Relaxed structures: VCoGe

In VCoGe, every V atom was replaced by Si, Mo or W. Each began in the structure of VCoGe, and the atoms and the lattice relaxed within its symmetry.

VCoGe (Pnma), relaxed in vdW-DF3-opt1 (Quantum ESPRESSO):
{"group": "Pnma", "cell": {"a": 5.97, "b": 3.641, "c": 6.878}, "sites": [["Co", "4c", 0.1377, 0.25, 0.4401], ["Ge", "4c", 0.2474, 0.75, 0.6194], ["V", "4c", 0.0276, 0.25, 0.8092]]}

SiCoGe (Pnma), relaxed in r2SCAN (VASP):
{"group": "Pnma", "cell": {"a": 7.052, "b": 3.771, "c": 6.321}, "sites": [["Co", "4c", 0.0836, 0.25, 0.4083], ["Ge", "4c", 0.2265, 0.25, 0.0632], ["Si", "4c", 0.0087, 0.25, 0.7591]]}

SiCoGe (Pnma), relaxed in PBEsol (VASP):
{"group": "Pnma", "cell": {"a": 7.003, "b": 3.754, "c": 6.315}, "sites": [["Co", "4c", 0.0851, 0.25, 0.4098], ["Ge", "4c", 0.2285, 0.25, 0.0665], ["Si", "4c", 0.0091, 0.25, 0.7618]]}

WCoGe (Pnma), relaxed in vdW-DF3-opt1 (Quantum ESPRESSO):
{"group": "Pnma", "cell": {"a": 6.126, "b": 3.665, "c": 7.01}, "sites": [["Co", "4c", 0.154, 0.25, 0.4389], ["Ge", "4c", 0.2165, 0.75, 0.6289], ["W", "4c", 0.0247, 0.25, 0.8389]]}

WCoGe (Pnma), held on the lattice of VCoGe, relaxed in r2SCAN (VASP):
{"group": "Pnma", "cell": {"a": 6.023, "b": 3.632, "c": 6.902}, "sites": [["Co", "4c", 0.1514, 0.25, 0.4394], ["Ge", "4c", 0.2196, 0.75, 0.6274], ["W", "4c", 0.0249, 0.25, 0.8347]]}

WCoGe (Pnma), held on the lattice of VCoGe, relaxed in PBEsol (VASP):
{"group": "Pnma", "cell": {"a": 5.963, "b": 3.641, "c": 6.876}, "sites": [["Co", "4c", 0.1525, 0.25, 0.4394], ["Ge", "4c", 0.2219, 0.75, 0.6259], ["W", "4c", 0.0247, 0.25, 0.8308]]}
